SrNiAs2 (P4/nmm)

The starting structure is a calculated one from the Alexandria database (agm002295432).

We optimised the atoms and lattice with plane-wave r2SCAN in our DFT code, keeping the symmetry. For comparison we relaxed it with the hybrid HSE06 (our DFT code), PBEsol (our DFT code) and the machine-learned potential MACE-MPA-0.

Computing times, on virtual CPUs of a shared AMD EPYC server
Method | k-points | One run
r2SCAN (our DFT code) | 9×9×4 | 56 s on 1 CPU
r2SCAN (VASP) | 9×9×4 | not given
PBEsol (our DFT code) | 9×9×4 | 44 s on 1 CPU
r2SCAN+rVV10 (our DFT code) | 9×9×4 | 35 s on 1 CPU
N12-SX (VASP) | 8×8×4 | not given
HSE06 (our DFT code) | 7×7×3 | 58 s on 4 CPUs
MACE-MPA-0 | n/a | under 1 s on 1 CPU
PBEsol+DMFT (w2dynamics) | 8×8×4 | not given
One run is the wall time to compute the 8-atom cell from scratch, at fixed geometry with those k-points, plus any analysis of its bands, orbitals and charges, which differs between methods. N12-SX (VASP) takes its exact exchange from every second k-point along each axis. DMFT's k-points and times are for primitive cells, which can have fewer atoms, and one run covers its bands and all the iterations of its loop.

A machine-learned potential finds that this structure, once disturbed, distorts and gains at least 24 meV per atom. The properties listed below are for a state with no moment on Ni. HSE06 tends to make a metal's bands too wide and its moments too large, so a GGA is often nearer to measurement. The density of states is a broadened average over interpolated bands, and can be 20% or more from the value at the Fermi level itself.

{"space_group": "P4/nmm (No. 129, origin choice 1)", "abc_angstrom": [4.027, 4.027, 10.483], "angles": [90, 90, 90], "sites": [["Ni", "2a", 0, 0, 0], ["As", "2b", 0, 0, 0.5], ["As", "2c", 0, 0.5, 0.1127], ["Sr", "2c", 0.5, 0, 0.263]]}

Formation energy (eV/atom): r2SCAN gives −0.757, HSE06 gives −0.693, PBEsol gives −0.686, MACE-MPA-0 gives −0.666
Volume per atom (Å³): r2SCAN gives 21.25, HSE06 gives 21.28, PBEsol gives 20.50, MACE-MPA-0 gives 21.07
Density of states at E_F (states/eV per atom): r2SCAN gives 0.61, HSE06 gives 0.46, PBEsol gives 0.65
Highest phonon at Γ (cm⁻¹): PBEsol gives 253, MACE-MPA-0 gives 208

It has no band gap in r2SCAN, and the states at the Fermi level are mainly As p and Ni d. It has none in N12-SX or HSE06 either. Dynamical mean-field theory (PBEsol+DMFT in w2dynamics; U = 8.5 eV and J = 0.93 eV on Ni d; a static U of 2 eV on As p) describes the paramagnet at 600 K. Such results depend on U and J, and some true Mott insulators stay metals. The paramagnet is a Fermi liquid. It has a mass enhancement of 1.2 and no large unscreened d moment.

At 0 K, PBEsol finds it unstable, with imaginary vibration at the zone centre (down to 222i cm⁻¹).